Cr2TlB2 (Pnnm)

The starting structure is that of Mo2IrB2 (Pnnm), with Mo replaced by Cr, and Ir replaced by Tl.

VASP relaxed the atoms and the lattice in PBE, with PBE PAW potentials (B, Cr_pv, Tl_d), a 520 eV cutoff, Gaussian smearing of 0.1 eV and 4×3×9 k-points along the computed cell's own vectors. The spins are collinear and spin–orbit coupling is left out, so no moment has an orbital part. An atom's moment is the part within a sphere round it, so the atoms' moments needn't add up to the cell's. In a test, such moments on V to Ni lay typically 0.2 to 0.4 μB from measured ordered moments. In a test, a search of spin orders like the one below ended with antiparallel spins for three in four known antiferromagnets, and with parallel ones for seven in eight ferromagnets.

Computing times, on virtual CPUs of a shared server
Method | k-points | Work | Runs | Total CPU time
PBE (VASP) | 4×3×9 | 1 cell of 20 atoms, relaxed | 8 | 5.5 h
A total includes any relaxation, mostly from another method's geometry, and further runs for band edges, spin states, other properties or references, whose cells and meshes can differ.

A machine-learned potential finds that the relaxed structure, once disturbed, distorts and gains about 154 meV per atom or more. The atoms moved far, or the cell changed much in shape, as it relaxed. So its bonds may not be those of the starting structure. The PBE formation energy is against the pure elements, each relaxed by the same method, and has no fitted corrections. In a test on known compounds, such values lay typically 0.05 eV per atom from measured enthalpies, and over 0.18 in one case of ten.

Net spin moment of the 20-atom cell: PBE gives 0.00 μB
Formation energy: PBE gives 0.322 eV/atom
Volume: PBE gives 12.44 Å³ per atom

In PBE the state given has antiparallel spins that cancel, and no gap or one of under 0.1 eV. Its spins started with sizes of 3 μB on Cr. The crystal was first relaxed from a start with parallel spins, and two other patterns of signs were then tried at that geometry. The lower lay 11 meV per atom of Cr below the first state, so it was relaxed in its turn and is the one given. The first had parallel spins, with a net moment of 9.00 μB for this cell. An order that wasn't tried may lie lower. The relaxation kept the symmetry of the atoms and their starting spins. Any distortions of under 0.02 Å were then averaged out.

As the formation energy is positive, the crystal is unstable against its elements in this method.

The crystal is orthorhombic (Pnnm). Its 20-atom cell in extended XYZ format, in Å:
20
Lattice="7.3995 0 0 0 11.2878 0 0 0 2.9798" pbc="T T T"
B 0.486 3.544 1.49
B 4.467 0.429 0
B 2.932 10.859 0
B 3.214 9.187 0
B 0.768 5.215 1.49
B 4.186 2.1 0
B 6.914 7.744 1.49
B 6.632 6.073 1.49
Cr 2.991 1.169 1.49
Cr 0.709 6.813 0
Cr 5.492 7.257 0
Cr 5.607 1.613 1.49
Cr 1.793 9.675 1.49
Cr 1.907 4.031 0
Cr 4.409 10.118 1.49
Cr 6.69 4.475 0
Tl 4.316 4.262 1.49
Tl 0.616 1.382 0
Tl 6.784 9.906 0
Tl 3.084 7.026 1.49

Spin moments in μB, in the same order of atoms:
PBE: 0.09 0.03 −0.03 −0.09 0.03 0.09 −0.09 −0.03 −0.55 0.55 1.91 −1.91 1.91 −1.91 0.55 −0.55 0.03 0.03 −0.03 −0.03